Relaxed structures: MgAu2SiS4

In a sheet of MgAu2SiS4, every Mg atom was replaced by Fe, Zn or Hg. Each began in the structure of MgAu2SiS4, and the atoms and the in-plane lattice relaxed within its symmetry.

A sheet of MgAu2SiS4, relaxed in PBE:
16
Lattice="6.4278 0 0 0 7.7056 0 0 0 17.9501" pbc="T T F"
S 2.542 2.087 6.475
S 2.542 5.619 6.475
Au 0.431 1.54 7.321
Au 0.431 6.165 7.321
Si 3.147 3.853 7.559
S 5.274 3.853 7.61
Mg 2.784 0 7.96
S 5.377 0 8.402
S 2.163 3.853 9.548
Mg 5.998 3.853 9.99
S 2.06 0 10.34
Si 6.361 0 10.391
Au 3.645 2.313 10.629
Au 3.645 5.393 10.629
S 5.756 1.766 11.475
S 5.756 5.94 11.475

A sheet of FeAu2SiS4, spin-polarized, relaxed in PBE:
16
Lattice="6.2972 0 0 0 7.4948 0 0 0 18.1242" pbc="T T F"
S 2.547 1.975 6.61
S 2.547 5.52 6.61
Au 0.399 1.518 7.426
Au 0.399 5.977 7.426
Si 3.077 3.747 7.744
Fe 2.749 0 7.948
S 5.223 3.747 7.929
S 5.132 0 8.452
S 1.983 3.747 9.673
S 2.074 0 10.195
Fe 5.897 3.747 10.176
Si 6.226 0 10.38
Au 3.547 2.23 10.699
Au 3.547 5.265 10.699
S 5.695 1.772 11.514
S 5.695 5.723 11.514

A sheet of ZnAu2SiS4, relaxed in PBE:
16
Lattice="6.4396 0 0 0 7.5093 0 0 0 18.0935" pbc="T T F"
S 2.597 2.003 6.599
S 2.597 5.507 6.599
Au 0.423 1.526 7.338
Au 0.423 5.983 7.338
Si 3.156 3.755 7.759
S 5.302 3.755 7.842
Zn 2.737 0 7.987
S 5.335 0 8.401
S 2.116 3.755 9.693
Zn 5.957 3.755 10.106
S 2.082 0 10.252
Si 6.375 0 10.334
Au 3.643 2.228 10.755
Au 3.643 5.281 10.755
S 5.817 1.752 11.494
S 5.817 5.757 11.494

A sheet of HgAu2SiS4, unstable to distortion according to a learned potential, relaxed in PBE:
16
Lattice="6.7487 0 0 0 7.7871 0 0 0 18.308" pbc="T T F"
S 2.607 2.152 6.688
S 2.607 5.635 6.688
Au 0.494 1.577 7.485
Au 0.494 6.211 7.485
S 5.415 3.894 7.626
Si 3.282 3.894 7.787
Hg 2.978 0 8.3
S 5.776 0 8.494
S 2.402 3.894 9.813
Hg 6.352 3.894 10.008
Si 6.657 0 10.521
S 2.04 0 10.682
Au 3.868 2.317 10.823
Au 3.868 5.47 10.823
S 5.982 1.741 11.62
S 5.982 6.046 11.62
